Relaxed structures: Zn2SnGeO6

Biaxial strain was applied to Zn2SnGeO6 in the (0001) plane. Positive strain is tensile. The atoms and the rest of the lattice relaxed, so that the only stress is the imposed one.

Zn2SnGeO6 (R3), -2% biaxial strain in the (0001) plane, relaxed in PBE (GPAW):
{"group": "R3", "cell": {"a": 5.11, "c": 14.312}, "sites": [["Ge", "3a", 0, 0, 0.8456], ["O", "9b", 0.0011, 0.7094, 0.755], ["O", "9b", 0.034, 0.3351, 0.9126], ["Sn", "3a", 0, 0, 0.1519], ["Zn", "3a", 0, 0, 0.364], ["Zn", "3a", 0, 0, 0.6359]]}

Zn2SnGeO6 (R3), -1% biaxial strain in the (0001) plane, relaxed in PBE (GPAW):
{"group": "R3", "cell": {"a": 5.163, "c": 14.199}, "sites": [["Ge", "3a", 0, 0, 0.8457], ["O", "9b", 0.0024, 0.7104, 0.7547], ["O", "9b", 0.0339, 0.3347, 0.9124], ["Sn", "3a", 0, 0, 0.1519], ["Zn", "3a", 0, 0, 0.3665], ["Zn", "3a", 0, 0, 0.6346]]}

Zn2SnGeO6 (R3), +1% biaxial strain in the (0001) plane, relaxed in PBE (GPAW):
{"group": "R3", "cell": {"a": 5.267, "c": 13.991}, "sites": [["Ge", "3a", 0, 0, 0.1543], ["O", "9b", 0.0003, 0.3665, 0.4215], ["O", "9b", 0.045, 0.671, 0.9125], ["Sn", "3a", 0, 0, 0.8481], ["Zn", "3a", 0, 0, 0.3676], ["Zn", "3a", 0, 0, 0.6282]]}

Zn2SnGeO6 (R3), +2% biaxial strain in the (0001) plane, relaxed in PBE (GPAW):
{"group": "R3", "cell": {"a": 5.319, "c": 13.897}, "sites": [["Ge", "3a", 0, 0, 0.8457], ["O", "9b", 0.0003, 0.3661, 0.5781], ["O", "9b", 0.005, 0.7121, 0.7539], ["Sn", "3a", 0, 0, 0.1521], ["Zn", "3a", 0, 0, 0.3748], ["Zn", "3a", 0, 0, 0.6315]]}

Zn2SnGeO6 (R3), +2% biaxial strain in the (0001) plane, other dimensions held, relaxed in PBE (GPAW):
{"group": "R3", "cell": {"a": 5.319, "c": 14.091}, "sites": [["Ge", "3a", 0, 0, 0.8449], ["O", "9b", 0.0016, 0.3656, 0.5769], ["O", "9b", 0.0064, 0.7125, 0.754], ["Sn", "3a", 0, 0, 0.1533], ["Zn", "3a", 0, 0, 0.3775], ["Zn", "3a", 0, 0, 0.6318]]}
